Crystal record: Mo2CoNi (P4/mmm)

Mo2CoNi was modelled from Fe2CoNi (P4/mmm; itself made from CoFe by substitution) by replacing Fe by Mo.

We optimised the atoms and lattice with plane-wave PBEsol in VASP, keeping the symmetry. For comparison we relaxed it with the machine-learned potential PET-OMat-S.

Computing times, on virtual CPUs of a shared server
Method | k-points | One run
PBEsol (VASP) | 14×14×7 | 1.8 min on 1 CPU
PET-OMat-S | n/a | under 1 s on 1 CPU
One run is the wall time to compute the 4-atom cell from scratch, at fixed geometry with those k-points, plus any analysis of its bands, orbitals and charges, which differs between methods.

A machine-learned potential finds that this structure, once disturbed, distorts and gains at least 143 meV per atom. The density of states is a broadened average over interpolated bands, and can be 20% or more from the value at the Fermi level itself. In a related crystal, the mean Fermi velocity still moved on a denser k-mesh. The properties listed below are for a state without spin. A further run found that under PBEsol a magnetic state lies lower, so the missing moment comes from the set-up and isn't that functional's prediction. The Fermi velocity is from interpolated bands, which at times puts it 10 to 20% too low.

The crystal is tetragonal (P4/mmm). Its primitive cell in extended XYZ format, in Å:
4
Lattice="3.1583 0 0 0 3.1583 0 0 0 5.1525" pbc="T T T"
Mo 0 0 3.82
Mo 0 0 1.333
Co 1.579 1.579 2.576
Ni 1.579 1.579 0

Property | PBEsol | PET-OMat-S
Formation energy (eV/atom) | 0.185 | 0.183
Volume per atom (Å³) | 12.85 | 13.26
Density of states at E_F (states/eV per atom) | 1.46 | n/a
Mean Fermi velocity (10⁵ m/s) | 2.6 | n/a

It has no band gap in PBEsol, and the states at the Fermi level are mainly Mo d and Co d.

At 0 K, PET-OMat-S finds it unstable against strain. In PBEsol it is unstable against its elements, as long as it has no moment.